Relaxed structures: YHfFe2CGe2

Hydrostatic pressure was applied to YHfFe2CGe2. The atoms and the lattice relaxed at each pressure.

YHfFe2CGe2 (Cm), relaxed in SG4 (VASP):
{"group": "Cm", "cell": {"a": 10.319, "b": 3.792, "c": 6.555, "beta": 127.38}, "sites": [["C", "2a", 0.0643, 0.5, 0.3086], ["Fe", "2a", 0.2585, 0.5, 0.3782], ["Fe", "2a", 0.3609, 0, 0.2019], ["Ge", "2a", 0.2144, 0.5, 0.9764], ["Ge", "2a", 0.3998, 0, 0.5922], ["Hf", "2a", 0.1144, 0, 0.5708], ["Y", "2a", 0.0001, 0, 0.0002]]}

YHfFe2CGe2 (Cm), at 2.5 GPa, relaxed in r2SCAN (VASP):
{"group": "Cm", "cell": {"a": 10.338, "b": 3.798, "c": 6.571, "beta": 127.55}, "sites": [["C", "2a", 0.0648, 0.5, 0.3101], ["Fe", "2a", 0.2582, 0.5, 0.3779], ["Fe", "2a", 0.3613, 0, 0.2016], ["Ge", "2a", 0.215, 0.5, 0.9778], ["Ge", "2a", 0.3985, 0, 0.5896], ["Hf", "2a", 0.1147, 0, 0.5724], ["Y", "2a", 0.4999, 0.5, 0.999]]}

YHfFe2CGe2 (Cm), at 2.5 GPa, relaxed in PBEsol (VASP):
{"group": "Cm", "cell": {"a": 10.265, "b": 3.778, "c": 6.514, "beta": 127.36}, "sites": [["C", "2a", 0.0644, 0.5, 0.3089], ["Fe", "2a", 0.2591, 0.5, 0.3784], ["Fe", "2a", 0.3602, 0, 0.2011], ["Ge", "2a", 0.2144, 0.5, 0.9755], ["Ge", "2a", 0.3996, 0, 0.5928], ["Hf", "2a", 0.1144, 0, 0.5715], ["Y", "2a", 0.0003, 0, 0.0001]]}

YHfFe2CGe2 (Cm), at 2.5 GPa, relaxed in SG4 (VASP):
{"group": "Cm", "cell": {"a": 10.262, "b": 3.779, "c": 6.514, "beta": 127.37}, "sites": [["C", "2a", 0.0643, 0.5, 0.3087], ["Fe", "2a", 0.2592, 0.5, 0.3789], ["Fe", "2a", 0.36, 0, 0.2006], ["Ge", "2a", 0.2138, 0.5, 0.9753], ["Ge", "2a", 0.4003, 0, 0.5931], ["Hf", "2a", 0.1148, 0, 0.5717], ["Y", "2a", 0.4999, 0.5, 0.0001]]}

YHfFe2CGe2 (Cm), at 5 GPa, relaxed in r2SCAN (VASP):
{"group": "Cm", "cell": {"a": 10.283, "b": 3.786, "c": 6.532, "beta": 127.56}, "sites": [["C", "2a", 0.0648, 0.5, 0.3102], ["Fe", "2a", 0.2589, 0.5, 0.3786], ["Fe", "2a", 0.3604, 0, 0.2001], ["Ge", "2a", 0.2144, 0.5, 0.9767], ["Ge", "2a", 0.3991, 0, 0.5904], ["Hf", "2a", 0.1152, 0, 0.5734], ["Y", "2a", 0.4997, 0.5, 0.9989]]}

YHfFe2CGe2 (Cm), at 5 GPa, relaxed in PBEsol (VASP):
{"group": "Cm", "cell": {"a": 10.211, "b": 3.766, "c": 6.475, "beta": 127.36}, "sites": [["C", "2a", 0.0643, 0.5, 0.309], ["Fe", "2a", 0.2598, 0.5, 0.379], ["Fe", "2a", 0.3594, 0, 0.1998], ["Ge", "2a", 0.2138, 0.5, 0.9744], ["Ge", "2a", 0.4, 0, 0.5937], ["Hf", "2a", 0.1149, 0, 0.5724], ["Y", "2a", 0.0001, 0, 0]]}

YHfFe2CGe2 (Cm), at 5 GPa, relaxed in SG4 (VASP):
{"group": "Cm", "cell": {"a": 10.209, "b": 3.767, "c": 6.475, "beta": 127.36}, "sites": [["C", "2a", 0.0642, 0.5, 0.3087], ["Fe", "2a", 0.2599, 0.5, 0.3795], ["Fe", "2a", 0.3592, 0, 0.1994], ["Ge", "2a", 0.2133, 0.5, 0.9743], ["Ge", "2a", 0.4007, 0, 0.594], ["Hf", "2a", 0.1153, 0, 0.5725], ["Y", "2a", 0.4998, 0.5, 0]]}

YHfFe2CGe2 (Cm), at 7.5 GPa, relaxed in r2SCAN (VASP):
{"group": "Cm", "cell": {"a": 10.232, "b": 3.774, "c": 6.496, "beta": 127.56}, "sites": [["C", "2a", 0.0648, 0.5, 0.3103], ["Fe", "2a", 0.2596, 0.5, 0.3793], ["Fe", "2a", 0.3596, 0, 0.1989], ["Ge", "2a", 0.2138, 0.5, 0.9757], ["Ge", "2a", 0.3995, 0, 0.5913], ["Hf", "2a", 0.1156, 0, 0.5741], ["Y", "2a", 0.4995, 0.5, 0.9989]]}

YHfFe2CGe2 (Cm), at 7.5 GPa, relaxed in PBEsol (VASP):
{"group": "Cm", "cell": {"a": 10.16, "b": 3.755, "c": 6.438, "beta": 127.34}, "sites": [["C", "2a", 0.0643, 0.5, 0.309], ["Fe", "2a", 0.2604, 0.5, 0.3796], ["Fe", "2a", 0.3586, 0, 0.1987], ["Ge", "2a", 0.2134, 0.5, 0.9735], ["Ge", "2a", 0.4004, 0, 0.5945], ["Hf", "2a", 0.1153, 0, 0.5731], ["Y", "2a", 0.5, 0.5, 0]]}

YHfFe2CGe2 (Cm), at 7.5 GPa, relaxed in SG4 (VASP):
{"group": "Cm", "cell": {"a": 10.158, "b": 3.755, "c": 6.438, "beta": 127.34}, "sites": [["C", "2a", 0.0642, 0.5, 0.3087], ["Fe", "2a", 0.2605, 0.5, 0.3801], ["Fe", "2a", 0.3585, 0, 0.1983], ["Ge", "2a", 0.2129, 0.5, 0.9734], ["Ge", "2a", 0.401, 0, 0.5948], ["Hf", "2a", 0.1156, 0, 0.5732], ["Y", "2a", 0.4997, 0.5, 0]]}
